Relaxed structures: SrTiO3

In SrTiO3, one Ti atom in 8 was replaced by Cr, Sn or Ta. All runs used one cell of 40 atoms, in which the atoms and the lattice relaxed.

Cr substituting for Ti in SrTiO3 (Pm-3m), 1 in 8, spin-polarized, relaxed in PBE (VASP):
{"group": "Pm-3m", "cell": {"a": 7.859}, "sites": [["Cr", "1a", 0, 0, 0], ["O", "6e", 0, 0, 0.2466], ["O", "6f", 0.2497, 0.5, 0.5], ["O", "12h", 0, 0.2496, 0.5], ["Sr", "8g", 0.2488, 0.2488, 0.2488], ["Ti", "1b", 0.5, 0.5, 0.5], ["Ti", "3c", 0, 0.5, 0.5], ["Ti", "3d", 0, 0, 0.5]]}

Sn substituting for Ti in SrTiO3 (Pm-3m), 1 in 8, relaxed in PBE (VASP):
{"group": "Pm-3m", "cell": {"a": 7.927}, "sites": [["O", "6e", 0, 0, 0.2573], ["O", "6f", 0.2508, 0.5, 0.5], ["O", "12h", 0, 0.2511, 0.5], ["Sn", "1a", 0, 0, 0], ["Sr", "8g", 0.2528, 0.2528, 0.2528], ["Ti", "1b", 0.5, 0.5, 0.5], ["Ti", "3c", 0, 0.5, 0.5], ["Ti", "3d", 0, 0, 0.5]]}

Ta substituting for Ti in SrTiO3 (Pm-3m), 1 in 8, relaxed in PBE (VASP):
{"group": "Pm-3m", "cell": {"a": 7.918}, "sites": [["O", "6e", 0, 0, 0.2505], ["O", "6f", 0.2504, 0.5, 0.5], ["O", "12h", 0, 0.2496, 0.5], ["Sr", "8g", 0.2548, 0.2548, 0.2548], ["Ta", "1a", 0, 0, 0], ["Ti", "1b", 0.5, 0.5, 0.5], ["Ti", "3c", 0, 0.5, 0.5], ["Ti", "3d", 0, 0, 0.5]]}
